Relaxed structures: Sc4InN5

In Sc4InN5, every In atom was replaced by Al, Ga or Y. Each began in the structure of Sc4InN5, and the atoms and the lattice relaxed within its symmetry.

Sc4GaN5 (R-3m), held on the lattice of Sc4InN5, relaxed in PBE (VASP):
{"group": "R-3m", "cell": {"a": 3.231, "c": 39.277}, "sites": [["Ga", "3a", 0, 0, 0], ["N", "3b", 0, 0, 0.5], ["N", "6c", 0, 0, 0.0987], ["N", "6c", 0, 0, 0.302], ["Sc", "6c", 0, 0, 0.2007], ["Sc", "6c", 0, 0, 0.3979]]}
